Crystal record: MgZnF4 (I41/a)

This crystal was modelled from CaZnF4 (I41/a) by replacing Ca by Mg.

Method
We optimised the atoms and lattice with plane-wave PBE in VASP, keeping the symmetry. For comparison we relaxed it with the machine-learned potential PET-OMat-S.

Computing times, on virtual CPUs of a shared server
Method | k-points | One run
PBE (VASP) | 7×7×7 | 3.4 min on 2 CPUs
PET-OMat-S | n/a | under 1 s on 1 CPU
One run is the wall time to compute the 12-atom cell from scratch, at fixed geometry with those k-points, plus any analysis of its bands, orbitals and charges, which differs between methods.

A machine-learned potential finds that this structure, once disturbed, distorts and gains at least 31 meV per atom.

Structure
The crystal is tetragonal (I41/a). Its primitive cell in POSCAR format:
MgZnF4
1.0
2.5063 -2.5063 -5.5402
-2.5063 2.5063 -5.5402
2.5063 2.5063 5.5402
F Mg Zn
8 2 2
Direct
0.5888 0.0679 0.0016
0.3372 0.8388 0.0209
0.8179 0.3164 0.9791
0.0664 0.5872 0.9984
0.6836 0.6628 0.5016
0.9321 0.9336 0.5209
0.4128 0.4112 0.4791
0.1612 0.1821 0.4984
0.75 0.25 0.5
0 0 0
0.25 0.75 0.5
0.5 0.5 0

Mg has 8 F at 1.97 to 2.56 Å; Zn has 4 F at 1.98 Å.

Stability
At 0 K, PET-OMat-S finds it unstable, with imaginary vibration at the zone centre (down to 106i cm⁻¹).

Properties
Property | PBE | PET-OMat-S
Band gap (eV) | 4.62 | n/a
Formation energy (eV/atom) | −2.835 | n/a
Volume per atom (Å³) | 11.60 | 11.60
Harmonic-mean electron mass (m_e) | 0.497 | n/a
Harmonic-mean hole mass (m_e) | 4.09 | n/a

In PBE the gap is direct; the valence edge is mainly F p and Zn d; the conduction edge is mainly Zn s and F s.